Relaxed structures: Zr5TiC6

Films of Zr5TiC6 with (100) faces were cut to different thicknesses. Each has the bulk's composition, and bare surfaces. The in-plane lattice was held at the bulk's, and all atoms relaxed.

Zr5TiC6 (C2/m), relaxed in r2SCAN:
{"group": "C2/m", "cell": {"a": 14.344, "b": 3.295, "c": 6.585, "beta": 103.27}, "sites": [["C", "4i", 0.0003, 0.5, 0.2598], ["C", "4i", 0.1624, 0, 0.5809], ["C", "4i", 0.166, 0, 0.0834], ["Ti", "2c", 0, 0, 0.5], ["Zr", "2a", 0, 0, 0], ["Zr", "4i", 0.1649, 0.5, 0.8302], ["Zr", "4i", 0.1651, 0.5, 0.3347]]}

Zr5TiC6 (C2/m), relaxed in PBEsol:
{"group": "C2/m", "cell": {"a": 14.218, "b": 3.266, "c": 6.526, "beta": 103.28}, "sites": [["C", "4i", 0.0003, 0.5, 0.2603], ["C", "4i", 0.1623, 0, 0.5809], ["C", "4i", 0.1662, 0, 0.0834], ["Ti", "2c", 0, 0, 0.5], ["Zr", "2a", 0, 0, 0], ["Zr", "4i", 0.1649, 0.5, 0.8304], ["Zr", "4i", 0.1655, 0.5, 0.3347]]}

The (100) surface of Zr5TiC6 (C2/m), 6.9 Å film, relaxed in r2SCAN:
12
Lattice="3.2951 0 0 -0.0001 6.5837 0 0 0 17.6013" pbc="T T F"
C 1.647 1.646 6.514
Zr 3.294 3.308 6.58
C 1.647 4.938 6.592
Zr 3.294 6.567 6.58
Zr 1.647 1.646 8.801
C 3.294 3.35 8.801
Ti 1.647 4.938 8.801
C 3.294 6.525 8.801
Zr 3.294 3.308 11.022
C 1.647 4.938 11.01
Zr 3.294 6.567 11.022
C 1.647 1.646 11.088

The (100) surface of Zr5TiC6 (C2/m), 6.9 Å film, relaxed in PBEsol:
12
Lattice="3.2656 0 0 -0.0001 6.5262 0 0 0 17.6013" pbc="T T F"
C 1.632 1.631 6.519
Zr 3.265 3.278 6.594
C 1.632 4.894 6.599
Zr 3.265 6.511 6.594
Zr 1.632 1.631 8.801
C 3.265 3.324 8.801
Ti 1.632 4.894 8.801
C 3.265 6.465 8.801
Zr 3.265 3.278 11.007
C 1.632 4.895 11.003
Zr 3.265 6.511 11.007
C 1.632 1.631 11.082

The (100) surface of Zr5TiC6 (C2/m), 13.8 Å film, relaxed in r2SCAN:
24
Lattice="3.2951 0 0 -0.0001 6.5837 0 0 0 24.5227" pbc="T T F"
C 1.647 1.645 6.467
Zr 3.294 3.308 6.546
C 1.647 4.937 6.534
Zr 3.294 6.567 6.549
Zr 1.647 1.645 8.791
C 3.294 3.352 8.755
Ti 1.647 4.937 8.794
C 3.294 6.522 8.76
C 1.647 4.939 11.024
C 1.647 1.643 11.081
Zr 3.294 3.306 11.075
Zr 3.294 6.569 11.078
Zr 1.647 1.631 13.448
C 3.294 3.295 13.442
Zr 1.647 4.952 13.445
C 3.294 6.581 13.499
Ti 3.294 0 15.729
Zr 3.294 3.292 15.732
C 1.647 1.585 15.767
C 1.647 4.999 15.763
C 3.294 0 17.989
Zr 1.647 1.629 17.976
Zr 1.647 4.954 17.974
C 3.294 3.292 18.056

The (100) surface of Zr5TiC6 (C2/m), 13.8 Å film, relaxed in PBEsol:
24
Lattice="3.2656 0 0 -0.0001 6.5262 0 0 0 24.5227" pbc="T T F"
C 1.632 1.631 6.499
Zr 3.265 3.278 6.592
C 1.632 4.894 6.566
Zr 3.265 6.509 6.595
Zr 1.632 1.63 8.82
C 3.265 3.326 8.787
Ti 1.632 4.894 8.827
C 3.265 6.462 8.792
C 1.632 4.896 11.032
C 1.632 1.629 11.091
Zr 3.265 3.276 11.086
Zr 3.265 6.513 11.093
Zr 1.632 1.618 13.436
C 3.265 3.265 13.431
Zr 1.632 4.907 13.43
C 3.265 6.524 13.49
Ti 3.265 0 15.695
C 1.632 1.568 15.735
Zr 3.265 3.264 15.703
C 1.632 4.958 15.731
Zr 1.632 1.616 17.931
Zr 1.632 4.911 17.927
C 3.265 0 17.957
C 3.265 3.264 18.023

The (100) surface of Zr5TiC6 (C2/m), 20.8 Å film, relaxed in r2SCAN:
36
Lattice="3.2951 0 0 -0.0001 6.5837 0 0 0 31.444" pbc="T T F"
C 1.646 1.645 6.438
Zr 3.294 3.307 6.513
C 1.646 4.937 6.505
Zr 3.294 6.566 6.516
C 3.294 3.352 8.722
C 3.294 6.522 8.726
Zr 1.646 1.645 8.76
Ti 1.646 4.937 8.762
C 1.646 1.643 11.047
Zr 3.294 3.306 11.049
C 1.646 4.939 10.989
Zr 3.294 6.569 11.053
Zr 1.646 1.631 13.425
C 3.294 3.294 13.4
Zr 1.646 4.951 13.421
C 3.294 6.581 13.45
Ti 3.294 0 15.722
C 1.646 1.582 15.726
Zr 3.294 3.291 15.722
C 1.646 5.001 15.718
C 3.294 0.002 17.994
Zr 1.646 1.632 18.023
C 3.294 3.289 18.044
Zr 1.646 4.952 18.019
Zr 3.294 0.014 20.391
Zr 3.294 3.277 20.395
C 1.646 4.94 20.397
C 1.646 1.644 20.455
C 3.294 0.061 22.718
Ti 1.646 1.646 22.682
C 3.294 3.231 22.722
Zr 1.646 4.938 22.684
Zr 3.294 0.016 24.928
C 1.646 1.646 24.939
Zr 3.294 3.276 24.931
C 1.646 4.938 25.006

The (100) surface of Zr5TiC6 (C2/m), 20.8 Å film, relaxed in PBEsol:
36
Lattice="3.2656 0 0 -0.0001 6.5262 0 0 0 31.444" pbc="T T F"
C 1.632 1.63 6.505
Zr 3.264 3.277 6.59
C 1.632 4.893 6.573
Zr 3.264 6.509 6.593
Zr 1.632 1.63 8.819
C 3.264 3.325 8.784
Ti 1.632 4.894 8.824
C 3.264 6.461 8.789
C 1.632 4.895 11.031
C 1.632 1.628 11.09
Zr 3.264 3.275 11.089
Zr 3.264 6.512 11.096
Zr 1.632 1.617 13.443
C 3.264 3.265 13.418
Zr 1.632 4.907 13.435
C 3.264 6.524 13.471
Ti 3.264 0 15.722
C 1.632 1.565 15.726
Zr 3.264 3.263 15.722
C 1.632 4.96 15.718
C 3.264 0.002 17.973
Zr 1.632 1.619 18.009
C 3.264 3.261 18.026
Zr 1.632 4.908 18.001
Zr 3.264 0.013 20.348
C 1.632 1.63 20.413
Zr 3.264 3.25 20.355
C 1.632 4.897 20.354
Ti 1.632 1.632 22.62
Zr 1.632 4.896 22.625
C 3.264 0.064 22.655
C 3.264 3.2 22.66
Zr 3.264 0.017 24.851
C 1.632 1.632 24.871
Zr 3.264 3.248 24.854
C 1.632 4.895 24.939
